Crystal record: GdMnSb2O8 (P2)

This crystal was derived from GdTaO4 (P2/c) by replacing Ta by Sb, then replacing 50% of the Gd by Mn in an ordered pattern.

Structure relaxed by PBEsol in our DFT code. Also run on that structure: PBEsol+U (VASP; U = 4 eV on Mn d, U = 6 eV on Gd f).

Computing times, on virtual CPUs of a shared AMD EPYC server
Method | k-points | One run
PBEsol (our DFT code) | 7×6×7 | 4.1 min on 1 CPU
PBEsol+U (VASP) | 7×6×7 | not given
HLE17 (VASP) | 7×6×7 | not given
HISS (our DFT code) | 7×6×7 | 2.4 min on 12 CPUs
HSE06 (our DFT code) | 7×6×7 | 2.4 min on 12 CPUs
PBEsol+DMFT (w2dynamics) | 8×8×6 | not given
One run is the wall time to compute the 12-atom cell from scratch, at fixed geometry with those k-points, plus any analysis of its bands, orbitals and charges, which differs between methods. DMFT's k-points and times are for primitive cells, which can have fewer atoms, and one run covers its bands and all the iterations of its loop.

A machine-learned potential finds that this structure, once disturbed, distorts and gains at least 10 meV per atom. Spin-orbit coupling is left out of the properties listed below, though the crystal holds Sb. The formation energy's elemental references include antiferromagnetic fcc Mn. PBEsol: Without U the 4f levels lie too near the Fermi level. PBEsol+U: An open 4f shell can settle in one of several states; under U, a partly filled d shell can settle in a state that isn't the lowest. Bulk GdMnSb2O8 was computed with parallel spins. At its relaxed geometry under PBEsol, the lower of two antiparallel starts ends within 15 meV per magnetic atom, so the true order is left open.

data_GdMnSb2O8
_symmetry_space_group_name_H-M 'P2'
_symmetry_Int_Tables_number 3
_cell_length_a 4.977
_cell_length_b 5.612
_cell_length_c 5.217
_cell_angle_alpha 90
_cell_angle_beta 96.85
_cell_angle_gamma 90
loop_
_atom_site_label
_atom_site_fract_x
_atom_site_fract_y
_atom_site_fract_z
O1 0.7738 0.1177 0.1797
O2 0.2433 0.9073 0.3594
O3 0.2626 0.4073 0.2906
O4 0.7008 0.5981 0.2031
Mn1 0 0.1531 0.5
Gd1 0 0.7932 0
Sb1 0.5 0.6631 0.5
Sb2 0.5 0.3298 0

Method | Band gap (eV) | Formation energy (eV/atom) | Spin moment per atom (μB) | Volume per atom (Å³)
PBEsol | 0.00 | −1.898 | 0.92 | 12.06
PBEsol+U | 0.64 | n/a | 0.92 | n/a

It has no band gap in PBEsol, and the states at the Fermi level are mainly Mn d and O p. Dynamical mean-field theory (PBEsol+DMFT in w2dynamics; U = 6.8 eV and J = 0.76 eV on Mn d; a static U of 8 eV on O p and 2 eV on Sb p; no 4f states) describes the paramagnet at 600 K. Such results depend on U and J, and a gap is typically 0.6 eV off. The paramagnet is an insulator, whose states are 59% Mn d just below the gap and 64% just above. It has a gap of about 1.5 eV and unscreened d moments of up to 3.9 μB.

At 0 K, PBEsol finds it unstable, with imaginary vibration at the zone centre (down to 59i cm⁻¹).